ScCrO3 (R32)

ScCrO3 was modelled from TiCrO3 (R32; itself made from Ti2O3 by substitution) by replacing Ti by Sc.

GPAW relaxed the cell in PBE, with GPAW's PBE PAW data sets, plane waves to 800 eV, Gaussian smearing of 0.1 eV. A copy was also relaxed with the machine-learned potential MACE-MPA-0.

Computing times, on virtual CPUs of a shared server
Method | k-points | One run
PBE (GPAW) | 7×7×7 | 3.2 min on 8 CPUs
MACE-MPA-0 | n/a | under 1 s on 1 CPU
One run is the wall time to compute the 10-atom cell from scratch, at fixed geometry with those k-points, plus any analysis of its bands, orbitals and charges, which differs between methods.

In PBE, the conduction edge lies off the points of symmetry and was only roughly located, which at times puts the electron mass 10% or more off. Bulk ScCrO3 was computed with parallel spins. At its relaxed geometry under PBE, one antiparallel start ends about 15 meV per magnetic atom lower, so the moment, gap and stability given are not the ground state's.

Trigonal, R32 (No. 155, hexagonal axes), with a = 5.164 Å, c = 14.132 Å
O 9e (0, 0.3160, 1/2), 9d (0, 0.7112, 0)
Sc 6c (0, 0, 0.3971)
Cr 6c (0, 0, 0.0992)

Sc has 6 O at 2.06 to 2.19 Å; Cr has 6 O at 2.01 to 2.05 Å.

Property | Method and value
Band gap (eV) | PBE gives 1.30
Formation energy (eV/atom) | PBE gives −2.695
Spin moment per atom (μB) | PBE gives 0.60
Volume per atom (Å³) | PBE gives 10.88, MACE-MPA-0 gives 11.14
Bulk modulus (GPa) | MACE-MPA-0 gives 194
Harmonic-mean electron mass (m_e) | PBE gives 1.796
Harmonic-mean hole mass (m_e) | PBE gives 3.25

In PBE the valence edge is mainly Cr d; the conduction edge is mainly Cr d and Sc d.

A sample of this composition has been made, with a cell that fits Pnma (Ding et al., 2018).

At 0 K, MACE-MPA-0 finds no imaginary vibration in a supercell of 80 atoms.